Magnetic moments of VCu6Sn6 (Cmmm)

The starting structure is that of ZrMn6Sn6 (P6/mmm), with Zr replaced by V, and Mn replaced by Cu.

Method
VASP relaxed the atoms and the lattice in PBE, with PBE PAW potentials (V_pv, Cu, Sn_d), a 520 eV cutoff, Gaussian smearing of 0.1 eV and 5×3×3 k-points along the computed cell's own vectors. The spins are collinear and spin–orbit coupling is left out, so no moment has an orbital part. An atom's moment is the part within a sphere round it, so the atoms' moments needn't add up to the cell's. In a test, such moments on V to Ni lay typically 0.2 to 0.4 μB from measured ordered moments. In a test, a search of spin orders like the one below ended with antiparallel spins for three in four known antiferromagnets, and with parallel ones for seven in eight ferromagnets.

Computing times, on virtual CPUs of a shared server
Method | k-points | Work | Runs | Total CPU time
PBE (VASP) | 5×3×3 | 1 cell of 26 atoms, relaxed | 14 | 13 h
A total includes any relaxation, mostly from another method's geometry, and further runs for band edges, spin states, other properties or references, whose cells and meshes can differ.

A machine-learned potential finds that the relaxed structure, once disturbed, distorts and gains about 21 meV per atom or more. The relaxed crystal lies within 0.1 Å of the higher symmetry P6/mmm. In a test of crystals so near a higher symmetry, about one in twenty had stopped over 1 meV per atom short of its minimum. The PBE formation energy is against the pure elements, each relaxed by the same method, and has no fitted corrections. In a test on known compounds, such values lay typically 0.05 eV per atom from measured enthalpies, and over 0.18 in one case of ten.

Structure
The crystal is orthorhombic (Cmmm). Its 26-atom cell in POSCAR format:
VCu6Sn6
1.0
-5.3739 0 0
0 0 -9.4345
0 -9.3778 0
V Cu Sn
2 12 12
Direct
0 0 0
0.5 0 0.5
0.25 0.7608 0.75
0.25 0.2392 0.75
0.75 0.7608 0.75
0.75 0.2392 0.75
0.5 0.7619 0
0.5 0.2381 0
0.75 0.7608 0.25
0.75 0.2392 0.25
0.25 0.7608 0.25
0.25 0.2392 0.25
0 0.7619 0.5
0 0.2381 0.5
0 0 0.6673
0 0.5 0.6662
0 0.6809 0
0 0.3191 0
0.5 0 0.8327
0.5 0.5 0.8338
0.5 0 0.1673
0.5 0.5 0.1662
0.5 0.6809 0.5
0.5 0.3191 0.5
0 0 0.3327
0 0.5 0.3338

Spin moments in μB, in the same order of atoms:
PBE: 2.40 −2.40 0.00 0.00 0.00 0.00 0.00 0.00 0.00 0.00 0.00 0.00 0.00 0.00 0.02 0.00 0.00 0.00 −0.02 0.00 −0.02 0.00 0.00 0.00 0.02 0.00

Results
Net spin moment of the 26-atom cell: PBE gives 0.00 μB
Formation energy: PBE gives 0.130 eV/atom
Volume: PBE gives 18.29 Å³ per atom

In PBE the state given has antiparallel spins that cancel, and no gap or one of under 0.1 eV. Its spins started with sizes of 2.5 μB on V. The cell was doubled to hold this order. The crystal was first relaxed from a start with parallel spins, and two other patterns of signs were then tried at that geometry. The lower lay 28 meV per atom of V below the first state, so it was relaxed in its turn and is the one given. The first had parallel spins, with a net moment of 5.74 μB for this cell. An order that wasn't tried may lie lower. The relaxation kept the symmetry of the atoms and their starting spins. Any distortions of under 0.02 Å were then averaged out. The crystal started in the space group P6/mmm and ended in Cmmm. That change may belong to this one state at 0 K, and need not be seen in a sample.

As the formation energy is positive, the crystal is unstable against its elements in this method.